Relaxed structures: W3MoO12

A uniaxial stress strained W3MoO12 along [100]. Positive strain is tensile. The atoms and the rest of the lattice relaxed, so that the only stress is the imposed one.

W3MoO12 (Pmmm), -1% uniaxial strain along [100], relaxed in PBE (GPAW):
{"group": "Pmmm", "cell": {"a": 3.786, "b": 5.412, "c": 10.822}, "sites": [["Mo", "1c", 0, 0, 0.5], ["O", "1b", 0.5, 0, 0], ["O", "1d", 0.5, 0, 0.5], ["O", "2t", 0.5, 0.5, 0.251], ["O", "4u", 0, 0.2494, 0.3754], ["O", "4u", 0, 0.2501, 0.1252], ["W", "1a", 0, 0, 0], ["W", "2r", 0, 0.5, 0.2506]]}

W3MoO12 (Pmmm), -0.5% uniaxial strain along [100], relaxed in PBE (GPAW):
{"group": "Pmmm", "cell": {"a": 3.805, "b": 5.41, "c": 10.818}, "sites": [["Mo", "1c", 0, 0, 0.5], ["O", "1b", 0.5, 0, 0], ["O", "1d", 0.5, 0, 0.5], ["O", "2t", 0.5, 0.5, 0.251], ["O", "4u", 0, 0.2494, 0.3754], ["O", "4u", 0, 0.2501, 0.1252], ["W", "1a", 0, 0, 0], ["W", "2r", 0, 0.5, 0.2506]]}

W3MoO12 (Pmmm), +0.5% uniaxial strain along [100], relaxed in PBE (GPAW):
{"group": "Pmmm", "cell": {"a": 3.843, "b": 5.406, "c": 10.811}, "sites": [["Mo", "1c", 0, 0, 0.5], ["O", "1b", 0.5, 0, 0], ["O", "1d", 0.5, 0, 0.5], ["O", "2t", 0.5, 0.5, 0.251], ["O", "4u", 0, 0.2495, 0.3754], ["O", "4u", 0, 0.2501, 0.1252], ["W", "1a", 0, 0, 0], ["W", "2r", 0, 0.5, 0.2506]]}

W3MoO12 (Pmmm), +1% uniaxial strain along [100], relaxed in PBE (GPAW):
{"group": "Pmmm", "cell": {"a": 3.862, "b": 5.404, "c": 10.807}, "sites": [["Mo", "1c", 0, 0, 0.5], ["O", "1b", 0.5, 0, 0], ["O", "1d", 0.5, 0, 0.5], ["O", "2t", 0.5, 0.5, 0.251], ["O", "4u", 0, 0.2495, 0.3754], ["O", "4u", 0, 0.2501, 0.1252], ["W", "1a", 0, 0, 0], ["W", "2r", 0, 0.5, 0.2506]]}

W3MoO12 (Pmmm), +1% uniaxial strain along [100], other dimensions held, relaxed in PBE (GPAW):
{"group": "Pmmm", "cell": {"a": 3.862, "b": 5.408, "c": 10.814}, "sites": [["Mo", "1c", 0, 0, 0.5], ["O", "1b", 0.5, 0, 0], ["O", "1d", 0.5, 0, 0.5], ["O", "2t", 0.5, 0.5, 0.251], ["O", "4u", 0, 0.2495, 0.3754], ["O", "4u", 0, 0.2501, 0.1252], ["W", "1a", 0, 0, 0], ["W", "2r", 0, 0.5, 0.2506]]}
